Relaxed structures: BaPd2SnSb

One point defect at a time was put into BaPd2SnSb: Sn vacancy; Sb vacancy; Ba vacancy. The perfect cell has 30 atoms. Its lattice was held, and the atoms relaxed.

BaPd2SnSb (P4/nmm), relaxed in PBEsol:
{"group": "P4/nmm", "origin": 2, "cell": {"a": 4.662, "c": 10.838}, "sites": [["Ba", "2c", 0.25, 0.25, 0.7566], ["Pd", "2a", 0.25, 0.75, 0], ["Pd", "2c", 0.25, 0.25, 0.3714], ["Sb", "2c", 0.25, 0.25, 0.1239], ["Sn", "2b", 0.25, 0.75, 0.5]]}

A neutral Sn vacancy in BaPd2SnSb (P4/nmm), 30-atom cell, relaxed in r2SCAN:
{"group": "C222", "cell": {"a": 6.664, "b": 19.993, "c": 10.965}, "sites": [["Ba", "4k", 0.25, 0.25, 0.2385], ["Ba", "8l", 0.2459, 0.0823, 0.7499], ["Pd", "2a", 0, 0, 0], ["Pd", "2b", 0, 0.5, 0], ["Pd", "4g", 0, 0.1637, 0], ["Pd", "4g", 0, 0.3369, 0], ["Pd", "4k", 0.25, 0.25, 0.6327], ["Pd", "8l", 0.2382, 0.4126, 0.3732], ["Sb", "4k", 0.25, 0.25, 0.8806], ["Sb", "8l", 0.2496, 0.4184, 0.1258], ["Sn", "2c", 0, 0.5, 0.5], ["Sn", "4h", 0, 0.1652, 0.5], ["Sn", "4h", 0, 0.3281, 0.5]]}

A neutral Sn vacancy in BaPd2SnSb (P4/nmm), 30-atom cell, relaxed in PBEsol:
{"group": "C222", "cell": {"a": 6.593, "b": 19.778, "c": 10.838}, "sites": [["Ba", "4k", 0.25, 0.25, 0.2395], ["Ba", "8l", 0.246, 0.0823, 0.7496], ["Pd", "2a", 0, 0, 0], ["Pd", "2b", 0, 0.5, 0], ["Pd", "4g", 0, 0.1634, 0], ["Pd", "4g", 0, 0.3373, 0], ["Pd", "4k", 0.25, 0.25, 0.6336], ["Pd", "8l", 0.2411, 0.4137, 0.3728], ["Sb", "4k", 0.25, 0.25, 0.8806], ["Sb", "8l", 0.2498, 0.4184, 0.1267], ["Sn", "2c", 0, 0.5, 0.5], ["Sn", "4h", 0, 0.1651, 0.5], ["Sn", "4h", 0, 0.3289, 0.5]]}

A neutral Sb vacancy in BaPd2SnSb (P4/nmm), 30-atom cell, relaxed in r2SCAN:
{"group": "Cmm2", "cell": {"a": 6.664, "b": 19.993, "c": 10.965}, "sites": [["Ba", "2a", 0, 0, 0.2321], ["Ba", "2b", 0, 0.5, 0.7736], ["Ba", "4e", 0, 0.1545, 0.763], ["Ba", "4e", 0, 0.3309, 0.2496], ["Pd", "2a", 0, 0, 0.6054], ["Pd", "2b", 0, 0.5, 0.3618], ["Pd", "4c", 0.25, 0.25, 0.9989], ["Pd", "4e", 0, 0.1659, 0.3791], ["Pd", "4e", 0, 0.3343, 0.626], ["Pd", "8f", 0.2109, 0.3982, 0.0136], ["Sb", "2b", 0, 0.5, 0.1106], ["Sb", "4e", 0, 0.1672, 0.1276], ["Sb", "4e", 0, 0.3217, 0.864], ["Sn", "4c", 0.25, 0.25, 0.5068], ["Sn", "8f", 0.2403, 0.4178, 0.4976]]}

A neutral Sb vacancy in BaPd2SnSb (P4/nmm), 30-atom cell, relaxed in PBEsol:
{"group": "Cmm2", "cell": {"a": 6.593, "b": 19.778, "c": 10.838}, "sites": [["Ba", "2a", 0, 0, 0.2319], ["Ba", "2b", 0, 0.5, 0.7734], ["Ba", "4e", 0, 0.1543, 0.763], ["Ba", "4e", 0, 0.3313, 0.25], ["Pd", "2a", 0, 0, 0.6119], ["Pd", "2b", 0, 0.5, 0.3602], ["Pd", "4c", 0.25, 0.25, 0.0002], ["Pd", "4e", 0, 0.1659, 0.3773], ["Pd", "4e", 0, 0.3349, 0.6258], ["Pd", "8f", 0.2125, 0.3987, 0.013], ["Sb", "2b", 0, 0.5, 0.111], ["Sb", "4e", 0, 0.1675, 0.1288], ["Sb", "4e", 0, 0.3214, 0.8634], ["Sn", "4c", 0.25, 0.25, 0.5061], ["Sn", "8f", 0.2425, 0.4182, 0.4972]]}

A neutral Ba vacancy in BaPd2SnSb (P4/nmm), 30-atom cell, relaxed in r2SCAN:
{"group": "Cmm2", "cell": {"a": 6.664, "b": 19.993, "c": 10.965}, "sites": [["Ba", "2b", 0, 0.5, 0.7546], ["Ba", "4e", 0, 0.1665, 0.7562], ["Ba", "4e", 0, 0.3328, 0.2441], ["Pd", "2a", 0, 0, 0.6321], ["Pd", "2b", 0, 0.5, 0.3719], ["Pd", "4c", 0.25, 0.25, 0.0007], ["Pd", "4e", 0, 0.1673, 0.3718], ["Pd", "4e", 0, 0.335, 0.6253], ["Pd", "8f", 0.2443, 0.4178, 0.0027], ["Sb", "2a", 0, 0, 0.8827], ["Sb", "2b", 0, 0.5, 0.1264], ["Sb", "4e", 0, 0.1644, 0.1225], ["Sb", "4e", 0, 0.3335, 0.8779], ["Sn", "4c", 0.25, 0.25, 0.5003], ["Sn", "8f", 0.2437, 0.0816, 0.4951]]}

A neutral Ba vacancy in BaPd2SnSb (P4/nmm), 30-atom cell, relaxed in PBEsol:
{"group": "Cmm2", "cell": {"a": 6.593, "b": 19.778, "c": 10.838}, "sites": [["Ba", "2b", 0, 0.5, 0.7536], ["Ba", "4e", 0, 0.1663, 0.756], ["Ba", "4e", 0, 0.3324, 0.2442], ["Pd", "2a", 0, 0, 0.6334], ["Pd", "2b", 0, 0.5, 0.3723], ["Pd", "4c", 0.25, 0.25, 0.0007], ["Pd", "4e", 0, 0.1676, 0.37], ["Pd", "4e", 0, 0.3347, 0.6272], ["Pd", "8f", 0.2422, 0.4178, 0.002], ["Sb", "2a", 0, 0, 0.8823], ["Sb", "2b", 0, 0.5, 0.1286], ["Sb", "4e", 0, 0.1639, 0.1225], ["Sb", "4e", 0, 0.3331, 0.8765], ["Sn", "4c", 0.25, 0.25, 0.5006], ["Sn", "8f", 0.2441, 0.0821, 0.4957]]}
